Relaxed structures from a DFT study of interstitial Ru in Y2O3 (Ia-3)

They can include metastable forms and reference structures, such as a clean host or a free molecule. Learned potentials proposed many of the starting structures, and made any amorphous part.

A periodic cell (O48RuY32, charge +6, net moment 2 μB), relaxed in DD-RSH-CAM:
81
Lattice="0 0 -10.6087 0 10.6087 0 10.6087 0 0" pbc="T T T"
Y 5.439 5.282 -10.593
Y 7.916 7.571 -10.594
Y 2.603 8.45 -10.583
O 1.51 6.722 -9.553
O 3.267 1.391 -9.47
O 6.799 3.918 -9.545
O 9.078 9.156 -9.525
Ru 1.305 1.317 -9.312
O 1.364 9.965 -9.296
O 9.98 1.317 -9.242
O 1.163 3.26 -9.215
O 3.943 4.276 -9.195
O 6.362 6.777 -9.222
O 4.253 9.166 -9.199
O 6.703 1.081 -9.144
O 9.258 6.3 -9.117
Y 5.337 2.704 -8.235
Y 10.535 7.864 -8.249
Y 2.381 5.34 -7.889
Y 7.597 5.327 -7.923
Y 8.307 10.559 -7.91
Y 3.205 10.461 -7.77
Y 5.36 7.914 -7.584
Y 10.454 2.827 -7.406
O 1.401 1.153 -7.346
O 3.928 6.325 -6.775
O 6.725 9.559 -6.795
O 4.28 1.433 -6.693
O 6.327 3.822 -6.691
O 9.153 4.356 -6.697
O 1.069 6.782 -6.701
O 9.582 9.126 -6.67
O 9.146 1.407 -6.353
O 1.438 3.923 -6.345
O 6.789 6.693 -6.339
O 3.923 9.152 -6.245
Y 5.377 0.002 -5.282
Y 2.71 2.344 -5.304
Y 7.92 3.032 -5.251
Y 5.336 5.321 -5.289
Y 10.59 5.354 -5.264
Y 2.67 7.584 -5.289
Y 7.968 8.279 -5.306
Y 10.527 10.573 -5.233
O 6.795 1.402 -4.251
O 3.814 3.899 -4.319
O 1.495 9.242 -4.319
O 9.121 6.703 -4.23
O 1.095 1.467 -3.909
O 9.562 3.83 -3.892
O 6.401 9.129 -3.921
O 3.935 1.045 -3.835
O 6.688 4.268 -3.822
O 1.382 6.356 -3.837
O 4.252 6.771 -3.85
O 9.252 9.592 -3.798
Y 5.325 2.665 -3.032
Y 0.009 7.918 -3.046
Y 2.975 5.262 -2.801
Y 2.365 10.524 -2.78
Y 7.59 0.042 -2.71
Y 8.275 5.324 -2.671
Y 5.407 7.998 -2.405
Y 10.555 2.704 -2.315
O 9.15 1.107 -1.528
O 4.348 3.951 -1.476
O 1.408 4.252 -1.476
O 6.654 6.396 -1.492
O 1.064 9.128 -1.457
O 3.948 9.462 -1.484
O 6.291 1.502 -1.36
O 9.573 6.826 -1.366
O 6.842 9.261 -1.051
O 9.127 3.954 -1.035
O 3.646 6.665 -0.979
O 1.312 1.373 -0.626
Y 10.251 10.297 -0.33
Y 2.835 3.205 -0.164
Y 7.874 2.351 -0.072
Y 10.571 5.398 -0.098
Y 5.403 10.516 -0.04

A periodic cell (O48RuY32, charge +5, net moment 3 μB), relaxed in DD-RSH-CAM:
81
Lattice="0 0 -10.6087 0 10.6087 0 10.6087 0 0" pbc="T T T"
O 3.828 1.388 -9.573
O 6.782 3.963 -9.619
O 1.493 6.668 -9.542
O 4.173 9.114 -9.264
O 8.751 9.115 -9.285
O 9.545 1.477 -9.246
O 1.068 3.804 -9.231
O 3.942 4.285 -9.167
O 6.666 1.134 -9.126
O 6.644 7.164 -9.127
O 1.344 9.606 -9.147
O 9.131 6.63 -8.75
Y 5.252 2.667 -8.319
Y 0.306 7.942 -8.24
Y 2.984 0.055 -7.98
Y 8.243 0.289 -7.971
Y 7.689 5.003 -7.956
Ru 7.966 7.95 -7.963
Y 2.339 5.237 -7.947
Y 5.017 7.959 -7.687
Y 0.072 2.625 -7.608
O 6.801 9.271 -7.177
O 1.381 1.007 -6.759
O 9.267 4.158 -6.801
O 3.979 6.295 -6.779
O 9.288 8.736 -6.799
O 4.256 1.488 -6.696
O 6.387 3.815 -6.681
O 1.15 6.787 -6.662
O 7.182 6.785 -6.642
O 1.495 3.904 -6.354
O 3.83 9.233 -6.385
O 9.15 1.329 -6.308
Y 2.653 2.306 -5.308
Y 7.982 2.969 -5.25
Y 5.25 5.196 -5.261
Y 0.023 5.284 -5.297
Y 5.212 0.044 -5.248
Y 0.06 0.057 -5.209
Y 2.683 7.595 -5.249
Y 7.974 8.228 -5.016
O 6.762 1.365 -4.298
O 3.84 3.907 -4.269
O 1.504 9.218 -4.253
O 9.129 6.65 -4.171
O 6.311 9.134 -3.977
O 1.052 1.468 -3.92
O 9.576 3.813 -3.917
O 4.301 6.747 -3.94
O 3.923 1.036 -3.837
O 6.699 4.24 -3.817
O 1.403 6.341 -3.826
O 9.249 9.529 -3.828
Y 5.311 2.637 -2.999
Y 0.07 7.934 -2.981
Y 7.611 0.056 -2.68
Y 3.001 5.296 -2.668
Y 8.321 5.237 -2.638
Y 2.322 10.605 -2.65
Y 0.012 2.655 -2.319
Y 5.253 7.967 -2.336
O 9.233 1.052 -1.501
O 1.4 4.256 -1.481
O 6.683 6.372 -1.49
O 3.92 9.56 -1.492
O 6.356 1.479 -1.401
O 4.272 3.824 -1.398
O 1.022 9.155 -1.378
O 9.621 6.766 -1.341
O 3.819 6.683 -1.065
O 6.803 9.251 -1.147
O 1.484 1.385 -1.049
O 9.17 3.927 -1.02
Y 7.958 7.673 -0.302
Y 0.072 0.096 -0.057
Y 7.949 2.323 -0.068
Y 0.111 5.248 -0.07
Y 5.263 5.235 -0.109
Y 2.641 8.306 -0.069
Y 5.3 0.008 -0.02
Y 2.671 2.986 -0.01

A periodic cell (O48RuY32, charge +4, net moment 2 μB), relaxed in DD-RSH-CAM:
81
Lattice="0 0 -10.6087 0 10.6087 0 10.6087 0 0" pbc="T T T"
O 3.819 1.383 -9.573
O 6.765 3.932 -9.628
O 1.495 6.671 -9.546
O 4.193 9.115 -9.261
O 8.729 9.125 -9.301
O 9.552 1.466 -9.232
O 1.069 3.811 -9.226
O 3.938 4.284 -9.16
O 6.6 7.018 -9.156
O 6.663 1.109 -9.116
O 1.331 9.589 -9.146
O 9.148 6.578 -8.89
Y 5.255 2.659 -8.324
Y 0.229 7.931 -8.239
Y 2.984 0.034 -7.978
Y 7.686 5.036 -8.001
Ru 7.966 7.95 -7.963
Y 8.246 0.256 -7.926
Y 2.339 5.259 -7.949
Y 5.094 7.97 -7.687
Y 0.068 2.634 -7.602
O 6.784 9.323 -7.037
O 1.385 1.008 -6.766
O 9.269 4.184 -6.811
O 3.993 6.312 -6.781
O 9.332 8.883 -6.771
O 4.255 1.481 -6.701
O 6.38 3.826 -6.695
O 1.129 6.786 -6.666
O 7.203 6.776 -6.625
O 1.505 3.909 -6.353
O 3.829 9.23 -6.381
O 9.167 1.36 -6.299
Y 5.237 0.032 -5.273
Y 2.652 2.294 -5.309
Y 7.984 2.986 -5.27
Y 5.255 5.199 -5.264
Y 0.024 5.288 -5.299
Y 2.685 7.596 -5.265
Y 0.051 0.035 -5.233
Y 7.983 8.273 -5.056
O 6.775 1.37 -4.299
O 3.842 3.903 -4.272
O 1.505 9.213 -4.253
O 9.134 6.662 -4.192
O 6.317 9.145 -3.96
O 1.048 1.462 -3.921
O 9.576 3.816 -3.92
O 4.302 6.752 -3.941
O 3.928 1.029 -3.842
O 6.7 4.239 -3.827
O 1.406 6.341 -3.827
O 9.254 9.547 -3.811
Y 5.312 2.633 -3.002
Y 0.059 7.932 -2.987
Y 7.606 0.046 -2.667
Y 8.326 5.246 -2.651
Y 3.005 5.296 -2.665
Y 2.318 10.605 -2.653
Y 0.011 2.659 -2.316
Y 5.264 7.969 -2.331
O 9.232 1.053 -1.491
O 1.395 4.264 -1.476
O 6.678 6.353 -1.507
O 3.917 9.56 -1.491
O 6.356 1.476 -1.397
O 4.275 3.83 -1.397
O 9.615 6.756 -1.359
O 1.021 9.149 -1.377
O 3.819 6.687 -1.065
O 6.798 9.239 -1.125
O 1.481 1.389 -1.046
O 9.157 3.922 -1.018
Y 7.95 7.628 -0.262
Y 0.069 0.093 -0.054
Y 5.272 5.257 -0.084
Y 2.638 8.305 -0.053
Y 5.299 0.003 -0.019
Y 7.949 2.306 -0.047
Y 2.671 2.998 -0.009
Y 0.086 5.26 -0.045

A periodic cell (O48RuY32, charge +3, net moment 1 μB), relaxed in DD-RSH-CAM:
81
Lattice="0 0 -10.6087 0 10.6087 0 10.6087 0 0" pbc="T T T"
Y 2.656 3.003 -10.607
O 3.818 1.391 -9.567
O 6.763 3.941 -9.601
O 1.489 6.68 -9.552
O 8.918 9.153 -9.357
O 9.553 1.488 -9.231
O 1.053 3.818 -9.218
O 6.556 6.993 -9.154
O 4.207 9.115 -9.244
O 6.668 1.096 -9.116
O 3.926 4.286 -9.144
O 1.362 9.601 -9.149
O 9.154 6.555 -8.918
Y 5.264 2.662 -8.315
Y 0.185 7.963 -8.274
Y 2.991 0.03 -7.969
Y 7.638 5.118 -7.964
Ru 7.956 7.955 -7.956
Y 8.274 0.184 -7.948
Y 2.312 5.272 -7.943
Y 0.039 2.641 -7.596
Y 5.119 7.947 -7.638
O 6.758 9.356 -6.994
O 1.377 1.016 -6.768
O 9.244 4.206 -6.796
O 3.942 6.31 -6.763
O 9.357 8.918 -6.758
O 4.251 1.484 -6.694
O 6.36 3.814 -6.681
O 1.096 6.796 -6.668
O 6.994 6.757 -6.555
O 3.814 9.231 -6.36
O 9.15 1.361 -6.311
O 1.486 3.911 -6.345
Y 5.248 0.026 -5.28
Y 2.647 2.299 -5.304
Y 7.969 2.991 -5.273
Y 5.28 5.247 -5.277
Y 0.005 5.298 -5.298
Y 2.662 7.595 -5.264
Y 0.026 0.022 -5.247
Y 7.948 8.273 -5.118
O 6.768 1.377 -4.287
O 3.838 3.918 -4.269
O 1.485 9.217 -4.251
O 9.116 6.668 -4.207
O 1.035 1.464 -3.919
O 9.567 3.816 -3.912
O 4.287 6.768 -3.926
O 6.311 9.149 -3.942
O 3.918 1.034 -3.838
O 6.694 4.25 -3.819
O 1.391 6.345 -3.817
O 9.231 9.552 -3.814
Y 5.304 2.646 -3.004
Y 0.03 7.943 -2.991
Y 7.596 0.038 -2.662
Y 3.004 5.304 -2.656
Y 8.316 5.264 -2.641
Y 2.299 10.607 -2.647
Y -0.001 2.656 -2.299
Y 5.273 7.968 -2.312
O 9.218 1.052 -1.485
O 1.385 4.268 -1.465
O 6.681 6.359 -1.489
O 3.912 9.566 -1.486
O 6.345 1.486 -1.391
O 4.269 3.838 -1.385
O 9.601 6.762 -1.362
O 1.016 9.143 -1.377
O 3.818 6.693 -1.052
O 6.796 9.243 -1.097
O 1.465 1.384 -1.035
O 9.144 3.925 -1.016
Y 7.964 7.638 -0.185
Y 5.277 5.28 -0.056
Y 5.298 0.004 -0.005
Y 0.023 0.055 -0.026
Y 7.943 2.311 -0.03
Y 0.055 5.276 -0.023
Y 2.642 8.316 -0.039

A periodic cell (O48RuY32, charge +2), relaxed in DD-RSH-CAM:
81
Lattice="0 0 -10.6087 0 10.6087 0 10.6087 0 0" pbc="T T T"
O 3.817 1.393 -9.567
O 6.773 3.932 -9.586
O 1.491 6.681 -9.551
O 8.998 9.167 -9.401
O 9.551 1.491 -9.231
O 1.046 3.823 -9.217
O 6.511 6.913 -9.168
O 4.219 9.122 -9.242
O 6.671 1.085 -9.122
O 3.927 4.28 -9.136
O 1.371 9.586 -9.14
O 9.168 6.51 -8.998
Y 5.276 2.659 -8.314
Y 0.142 7.955 -8.279
Y 2.993 0.025 -7.967
Y 8.28 0.14 -7.956
Y 7.632 5.162 -7.955
Ru 7.956 7.955 -7.955
Y 2.311 5.277 -7.945
Y 0.027 2.642 -7.598
Y 5.161 7.955 -7.633
O 6.743 9.4 -6.914
O 1.377 1.022 -6.776
O 9.241 4.217 -6.79
O 3.932 6.325 -6.771
O 4.258 1.478 -6.696
O 6.361 3.811 -6.681
O 1.085 6.789 -6.67
O 9.402 8.998 -6.743
O 6.913 6.743 -6.51
O 3.813 9.23 -6.361
O 9.139 1.371 -6.326
O 1.486 3.909 -6.345
Y 0.007 0.004 -5.278
Y 5.277 0.007 -5.3
Y 2.654 2.292 -5.304
Y 7.967 2.992 -5.276
Y 0.003 5.3 -5.301
Y 5.3 5.276 -5.296
Y 2.66 7.599 -5.276
Y 7.956 8.279 -5.162
O 6.775 1.375 -4.281
O 3.838 3.923 -4.27
O 1.478 9.217 -4.258
O 9.123 6.67 -4.218
O 1.033 1.463 -3.924
O 9.568 3.818 -3.909
O 4.281 6.774 -3.928
O 6.326 9.14 -3.932
O 3.924 1.032 -3.839
O 6.695 4.258 -3.824
O 1.394 6.344 -3.818
O 9.232 9.55 -3.813
Y 5.305 2.654 -3.011
Y 0.027 7.944 -2.991
Y 7.6 0.027 -2.66
Y 2.294 10.607 -2.654
Y 3.01 5.304 -2.648
Y 8.313 5.275 -2.643
Y 10.607 2.648 -2.294
Y 5.277 7.966 -2.311
O 9.217 1.045 -1.479
O 1.379 4.269 -1.465
O 6.681 6.361 -1.49
O 3.91 9.567 -1.484
O 6.345 1.484 -1.395
O 4.271 3.838 -1.38
O 9.586 6.771 -1.371
O 1.023 9.137 -1.376
O 6.79 9.242 -1.085
O 1.464 1.379 -1.032
O 9.138 3.927 -1.022
O 3.825 6.695 -1.045
Y 7.956 7.633 -0.141
Y 0.003 0.025 -0.007
Y 5.301 0.003 -0.002
Y 7.944 2.31 -0.027
Y 2.65 3.01 0.001
Y 0.028 5.296 -0.003
Y 5.295 5.299 -0.026
Y 2.644 8.312 -0.027

A periodic cell (O48RuY32, charge +1, net moment 1 μB), relaxed in DD-RSH-CAM:
81
Lattice="0 0 -10.6087 0 10.6087 0 10.6087 0 0" pbc="T T T"
Y 10.604 0.006 -10.606
Y 2.637 3.003 -10.606
Y 0.001 5.313 -10.599
Y 5.305 10.604 -10.607
O 3.817 1.381 -9.566
O 6.761 3.884 -9.593
O 1.478 6.69 -9.546
O 9.048 9.18 -9.418
O 6.3 6.725 -9.273
O 9.566 1.494 -9.224
O 1.034 3.838 -9.216
O 4.226 9.127 -9.243
O 6.684 1.057 -9.117
O 3.908 4.249 -9.136
O 9.146 6.469 -9.053
O 1.379 9.581 -9.136
Y 5.28 2.64 -8.319
Y 0.107 7.978 -8.253
Y 2.994 0.013 -7.962
Y 7.591 5.18 -7.98
Ru 7.956 7.955 -7.956
Y 8.322 0.122 -7.931
Y 2.31 5.289 -7.95
Y 5.197 7.933 -7.659
Y 0.023 2.662 -7.592
O 6.767 9.442 -6.859
O 1.395 1.052 -6.775
O 9.228 4.245 -6.795
O 3.925 6.33 -6.775
O 4.269 1.464 -6.696
O 6.346 3.808 -6.687
O 1.078 6.784 -6.669
O 9.612 9.186 -6.639
O 6.864 6.731 -6.494
O 3.825 9.22 -6.366
O 9.151 1.418 -6.319
O 1.487 3.921 -6.346
Y 0.021 0.023 -5.273
Y 2.666 2.299 -5.306
Y 7.965 3.006 -5.287
Y 5.308 5.296 -5.306
Y 10.607 5.307 -5.305
Y 2.656 7.607 -5.285
Y 5.303 10.598 -5.313
Y 8.009 8.312 -5.205
O 6.79 1.373 -4.279
O 3.846 3.924 -4.283
O 9.13 6.682 -4.23
O 1.501 9.229 -4.233
O 1.075 1.505 -3.896
O 9.566 3.823 -3.911
O 4.269 6.779 -3.935
O 6.351 9.127 -3.932
O 3.939 1.026 -3.842
O 6.695 4.26 -3.828
O 1.388 6.349 -3.82
O 9.241 9.561 -3.781
Y 5.306 2.645 -3.017
Y 0.024 7.953 -2.982
Y 7.599 0.014 -2.653
Y 2.997 5.293 -2.66
Y 2.306 0.009 -2.644
Y 8.313 5.288 -2.65
Y 10.606 2.657 -2.287
Y 5.279 7.957 -2.321
O 9.218 1.042 -1.475
O 1.364 4.276 -1.461
O 6.671 6.35 -1.522
O 3.916 9.561 -1.484
O 6.346 1.479 -1.392
O 4.228 3.797 -1.407
O 9.561 6.784 -1.371
O 1.035 9.131 -1.368
O 3.803 6.682 -1.07
O 6.782 9.229 -1.073
O 1.457 1.378 -1.02
O 9.122 3.929 -1.024
Y 7.903 7.599 -0.099
Y 7.947 2.296 -0.016
Y 5.282 5.279 -0.03
Y 2.648 8.304 -0.018

A periodic cell (O48RuY32, net moment 2 μB), relaxed in DD-RSH-CAM:
81
Lattice="0 0 -10.6087 0 10.6087 0 10.6087 0 0" pbc="T T T"
Y 5.316 10.596 -10.596
O 3.823 1.381 -9.563
O 6.777 3.896 -9.576
O 1.504 6.682 -9.565
O 9.177 9.225 -9.579
O 9.565 1.504 -9.229
O 1.052 3.817 -9.227
O 9.226 6.333 -9.176
O 6.336 6.736 -9.224
O 4.241 9.128 -9.226
O 6.686 1.062 -9.129
O 3.92 4.251 -9.127
O 1.407 9.576 -9.135
Y 5.293 2.644 -8.312
Y 0.078 7.95 -8.307
Y 2.997 0.012 -7.955
Y 8.307 0.077 -7.96
Y 7.605 5.226 -7.951
Y 2.306 5.29 -7.957
Ru 7.956 7.955 -7.956
Y 0.01 2.658 -7.6
Y 5.226 7.96 -7.605
O 1.383 1.052 -6.785
O 9.227 4.24 -6.783
O 3.896 6.335 -6.777
O 4.252 1.484 -6.685
O 6.347 3.798 -6.683
O 1.063 6.783 -6.685
O 9.576 9.175 -6.687
O 6.687 9.578 -6.736
O 9.135 1.407 -6.335
O 1.481 3.921 -6.349
O 6.735 6.686 -6.333
O 3.799 9.229 -6.347
Y -0.001 0.007 -5.3
Y 2.651 2.302 -5.3
Y 7.956 2.997 -5.29
Y 5.296 5.3 -5.304
Y 10.596 5.315 -5.316
Y 2.645 7.6 -5.293
Y 5.3 10.607 -5.295
Y 7.96 8.306 -5.225
O 6.785 1.383 -4.251
O 3.816 3.917 -4.253
O 1.485 9.226 -4.252
O 9.129 6.685 -4.24
O 1.05 1.486 -3.918
O 9.563 3.822 -3.922
O 4.251 6.784 -3.92
O 6.336 9.135 -3.896
O 3.917 1.049 -3.816
O 6.685 4.252 -3.818
O 1.382 6.348 -3.823
O 9.229 9.564 -3.8
Y 5.3 2.65 -3
Y 0.013 7.956 -2.998
Y 2.303 0.003 -2.651
Y 3.001 5.299 -2.652
Y 8.312 5.293 -2.659
Y 7.6 0.009 -2.644
Y 0.004 2.652 -2.303
Y 5.291 7.955 -2.306
O 9.227 1.05 -1.485
O 1.386 4.253 -1.487
O 6.683 6.347 -1.503
O 3.922 9.562 -1.48
O 6.349 1.48 -1.381
O 4.254 3.816 -1.386
O 9.576 6.776 -1.407
O 1.052 9.127 -1.383
O 9.128 3.919 -1.052
O 3.819 6.685 -1.051
O 6.783 9.226 -1.063
O 1.487 1.385 -1.05
Y 7.952 7.605 -0.078
Y 0.008 0.002 0.001
Y 7.957 2.305 -0.013
Y 2.652 3 -0.004
Y 0.003 5.303 -0.008
Y 5.304 5.295 -0.003
Y 2.659 8.311 -0.01

A periodic cell (O48RuY32, charge -1, net moment 1 μB), relaxed in DD-RSH-CAM:
81
Lattice="0 0 -10.6087 0 10.6087 0 10.6087 0 0" pbc="T T T"
Y 2.621 2.963 -10.576
O 3.908 1.401 -9.615
O 6.761 3.932 -9.566
O 1.483 6.625 -9.583
O 9.059 9.216 -9.584
O 1.281 9.329 -9.36
O 9.424 1.61 -9.273
O 1.034 3.848 -9.228
O 6.335 6.78 -9.228
O 4.265 9.089 -9.249
O 6.662 1.03 -9.131
O 3.911 4.247 -9.119
O 9.19 6.309 -9.144
Y 5.321 2.66 -8.321
Y 10.568 7.891 -8.276
Ru 0.775 0.001 -7.957
Y 3.263 0 -7.958
Y 8.327 0.001 -7.957
Y 2.298 5.305 -7.958
Y 7.578 5.304 -7.958
Y 10.567 2.719 -7.64
Y 5.32 7.948 -7.593
O 9.19 4.301 -6.77
O 3.912 6.361 -6.796
O 6.662 9.578 -6.785
O 4.263 1.52 -6.666
O 6.334 3.829 -6.686
O 1.033 6.762 -6.687
O 1.28 1.281 -6.555
O 9.423 8.999 -6.642
O 9.059 1.393 -6.33
O 1.483 3.985 -6.333
O 6.761 6.677 -6.349
O 3.907 9.209 -6.3
Y 5.323 0.015 -5.28
Y 7.945 3.014 -5.302
Y 5.278 5.313 -5.302
Y 10.598 5.314 -5.297
Y 2.621 7.645 -5.339
Y 7.912 8.284 -5.28
Y 10.573 10.582 -5.263
Y 2.624 2.347 -5.249
O 6.783 1.402 -4.237
O 3.815 3.947 -4.235
O 9.097 6.673 -4.244
O 1.469 9.225 -4.244
O 1.034 1.481 -3.858
O 9.55 3.821 -3.92
O 4.235 6.8 -3.934
O 6.315 9.144 -3.904
O 3.913 1.068 -3.808
O 6.665 4.269 -3.816
O 1.374 6.359 -3.819
O 9.191 9.536 -3.787
Y 5.289 2.661 -2.994
Y 10.59 7.951 -3.006
Y 2.287 0.001 -2.653
Y 7.59 0 -2.653
Y 2.986 5.304 -2.653
Y 8.29 5.305 -2.653
Y 10.591 2.659 -2.3
Y 5.29 7.948 -2.312
O 9.191 1.073 -1.52
O 1.373 4.251 -1.486
O 6.664 6.339 -1.489
O 3.913 9.54 -1.499
O 6.316 1.466 -1.403
O 4.235 3.81 -1.372
O 9.551 6.788 -1.385
O 1.035 9.127 -1.449
O 1.468 1.384 -1.062
O 9.096 3.936 -1.062
O 3.814 6.663 -1.072
O 6.783 9.207 -1.069
Y 2.625 8.264 -0.055
Y 10.572 0.027 -0.044
Y 7.912 2.325 -0.024
Y 5.277 5.297 -0.003
Y 10.597 5.295 -0.008
Y 7.945 7.596 -0.005
Y 5.322 10.595 -0.028

A periodic cell (O48RuY32, charge -2), relaxed in DD-RSH-CAM:
81
Lattice="0 0 -10.6087 0 10.6087 0 10.6087 0 0" pbc="T T T"
Y 10.573 0.009 -10.597
Y 2.611 2.944 -10.555
Y 10.596 5.291 -10.603
O 3.943 1.409 -9.636
O 6.76 3.933 -9.567
O 1.495 6.604 -9.596
O 9.001 9.205 -9.617
O 1.238 9.278 -9.436
O 9.415 1.613 -9.273
O 4.269 9.072 -9.26
O 1.029 3.843 -9.219
O 6.332 6.771 -9.228
O 6.671 1.028 -9.131
O 3.912 4.246 -9.114
O 9.186 6.311 -9.15
Y 5.328 2.657 -8.321
Y 10.577 7.947 -8.286
Ru 0.901 0.001 -7.958
Y 3.279 0.001 -7.958
Y 8.384 0.001 -7.957
Y 2.289 5.305 -7.957
Y 7.588 5.304 -7.958
Y 10.577 2.662 -7.63
Y 5.327 7.951 -7.593
O 9.187 4.299 -6.764
O 3.912 6.362 -6.8
O 6.671 9.58 -6.785
O 4.267 1.538 -6.654
O 6.331 3.838 -6.685
O 1.028 6.766 -6.696
O 9.416 8.996 -6.642
O 1.24 1.33 -6.479
O 9.003 1.405 -6.297
O 1.496 4.005 -6.319
O 6.761 6.676 -6.349
O 3.943 9.2 -6.279
Y 2.611 7.665 -5.361
Y 5.332 0.025 -5.281
Y 7.942 3.027 -5.296
Y 5.27 5.317 -5.303
Y 10.597 5.317 -5.311
Y 7.91 8.29 -5.284
Y 10.574 10.6 -5.318
Y 2.612 2.353 -5.233
O 9.089 6.671 -4.251
O 1.467 9.23 -4.257
O 6.777 1.413 -4.22
O 3.819 3.954 -4.223
O 9.554 3.826 -3.911
O 4.228 6.804 -3.941
O 6.314 9.147 -3.907
O 3.917 1.071 -3.802
O 1.041 1.491 -3.824
O 6.657 4.278 -3.808
O 1.373 6.361 -3.826
O 9.179 9.533 -3.792
Y 5.285 2.66 -2.985
Y 10.588 7.964 -3.023
Y 2.275 0.001 -2.653
Y 7.595 0 -2.653
Y 2.979 5.304 -2.653
Y 8.295 5.305 -2.653
Y 10.589 2.646 -2.283
Y 5.286 7.949 -2.321
O 9.178 1.077 -1.514
O 1.373 4.249 -1.48
O 6.657 6.331 -1.497
O 1.042 9.119 -1.483
O 3.916 9.537 -1.505
O 6.314 1.463 -1.399
O 4.229 3.806 -1.365
O 9.554 6.783 -1.395
O 9.089 3.938 -1.056
O 3.818 6.655 -1.083
O 6.777 9.196 -1.086
O 1.466 1.379 -1.048
Y 2.613 8.258 -0.072
Y 7.91 2.32 -0.021
Y 5.269 5.293 -0.001
Y 7.943 7.582 -0.012
Y 5.331 10.585 -0.027

A periodic cell (O48RuY32, charge +6, net moment 4 μB), relaxed in DD-RSH-CAM:
81
Lattice="0 0 -10.6087 0 10.6087 0 10.6087 0 0" pbc="T T T"
Y 2.723 2.93 -10.544
Y 10.56 5.309 -10.509
O 3.823 1.387 -9.556
O 6.777 3.963 -9.624
O 1.476 6.665 -9.542
O 1.072 3.803 -9.282
O 4.175 9.111 -9.268
O 8.766 9.1 -9.281
O 9.545 1.474 -9.246
O 3.951 4.263 -9.152
O 6.662 1.124 -9.118
O 6.662 7.151 -9.13
O 1.349 9.616 -9.149
O 9.17 6.59 -8.802
Y 5.273 2.658 -8.291
Y 0.317 7.958 -8.229
Y 2.988 0.037 -7.959
Y 8.249 0.281 -7.971
Y 7.695 4.995 -7.959
Ru 7.982 7.933 -7.968
Y 2.348 5.244 -7.943
Y 5.024 7.952 -7.7
Y 0.071 2.615 -7.606
O 6.822 9.243 -7.197
O 1.385 1.003 -6.761
O 9.278 4.156 -6.806
O 3.989 6.291 -6.791
O 9.298 8.716 -6.794
O 4.254 1.483 -6.691
O 6.399 3.807 -6.683
O 1.157 6.788 -6.652
O 7.202 6.765 -6.643
O 1.499 3.903 -6.375
O 3.841 9.224 -6.383
O 9.157 1.321 -6.309
Y 2.648 2.312 -5.309
Y 7.983 2.963 -5.257
Y 5.285 5.2 -5.285
Y 0.031 5.276 -5.295
Y 2.691 7.603 -5.262
Y 0.066 0.037 -5.218
Y 5.203 0.051 -5.236
Y 7.984 8.213 -5.01
O 6.755 1.372 -4.295
O 3.865 3.921 -4.293
O 9.146 6.643 -4.159
O 1.514 9.205 -4.245
O 4.328 6.764 -3.958
O 6.318 9.141 -3.981
O 1.031 1.459 -3.923
O 9.571 3.804 -3.916
O 3.913 1.047 -3.836
O 6.702 4.241 -3.813
O 1.417 6.312 -3.791
O 9.251 9.527 -3.825
Y 5.304 2.638 -3.003
Y 0.075 7.933 -2.967
Y 2.316 0.01 -2.652
Y 7.595 0.05 -2.69
Y 3.102 5.357 -2.735
Y 8.323 5.236 -2.634
Y 10.532 2.584 -2.347
Y 5.267 7.99 -2.334
O 1.298 4.397 -1.589
O 9.214 1.036 -1.5
O 6.68 6.367 -1.486
O 3.915 9.571 -1.492
O 6.342 1.49 -1.396
O 4.178 3.827 -1.395
O 1.024 9.181 -1.375
O 9.626 6.758 -1.318
O 1.461 1.468 -1.059
O 3.839 6.697 -1.076
O 6.79 9.262 -1.144
O 9.173 3.921 -1.009
Y 7.948 7.688 -0.311
Y 7.932 2.316 -0.055
Y 5.252 5.231 -0.108
Y 2.638 8.308 -0.074
Y 5.301 0.001 -0.022
Y 0.081 0.109 -0.049

A periodic cell (O48RuY32), relaxed in DD-RSH-CAM:
81
Lattice="0 0 -10.6087 0 10.6087 0 10.6087 0 0" pbc="T T T"
Y 2.669 3.032 -10.599
Y 5.343 5.327 -10.58
Y 10.591 5.319 -10.599
Y 5.317 10.599 -10.601
O 9.317 9.336 -9.842
O 3.829 1.394 -9.564
O 1.494 6.692 -9.582
O 6.806 3.939 -9.533
O 9.579 1.536 -9.262
O 1.035 3.829 -9.217
O 4.265 9.111 -9.212
O 1.454 9.609 -9.16
O 6.694 1.069 -9.142
O 3.933 4.282 -9.108
O 9.181 6.5 -9.069
O 6.448 6.834 -9.102
Y 0.094 8.002 -8.368
Y 5.307 2.657 -8.314
Y 8.335 0.031 -8.09
Y 3.025 0.006 -7.96
Y 2.278 5.296 -7.952
Ru 7.956 7.956 -7.957
Y 7.577 5.272 -7.821
Y 10.605 2.645 -7.599
Y 5.21 7.908 -7.544
O 1.37 1.02 -6.804
O 9.219 4.233 -6.77
O 3.85 6.302 -6.752
O 9.465 9.077 -6.81
O 6.731 9.411 -6.843
O 4.269 1.473 -6.695
O 6.333 3.766 -6.65
O 1.038 6.8 -6.7
O 9.106 1.363 -6.379
O 1.474 3.907 -6.348
O 3.81 9.219 -6.33
O 6.594 6.575 -6.067
Y 2.635 2.27 -5.313
Y 7.946 2.97 -5.276
Y 10.595 5.312 -5.311
Y 2.626 7.585 -5.282
Y 5.321 10.591 -5.313
Y 10.57 10.583 -5.333
Y 5.207 5.22 -5.248
Y 7.907 8.197 -5.243
O 6.783 1.357 -4.258
O 1.451 9.214 -4.294
O 3.731 3.857 -4.163
O 9.137 6.66 -4.22
O 1.017 1.453 -3.964
O 3.932 1.003 -3.86
O 9.555 3.821 -3.923
O 4.207 6.765 -3.88
O 6.329 9.131 -3.919
O 6.659 4.197 -3.769
O 1.369 6.341 -3.816
O 9.217 9.536 -3.839
Y 5.283 2.625 -2.973
Y 0.006 7.954 -2.994
Y 7.623 0.007 -2.66
Y 2.313 10.596 -2.696
Y 2.991 5.315 -2.607
Y 8.289 5.294 -2.644
Y 0.02 2.677 -2.33
Y 5.297 7.957 -2.31
O 9.254 1.105 -1.534
O 6.696 6.376 -1.464
O 3.935 9.57 -1.487
O 6.358 1.481 -1.38
O 1.372 4.299 -1.442
O 9.583 6.78 -1.384
O 1.096 9.145 -1.423
O 4.287 3.849 -1.339
O 1.572 1.445 -1.139
O 6.776 9.251 -1.083
O 9.13 3.945 -1.046
O 3.853 6.697 -1.009
Y 0.096 0.082 -0.055
Y 8.005 7.712 -0.06
Y 7.966 2.332 -0.027
Y 2.678 8.326 -0.021
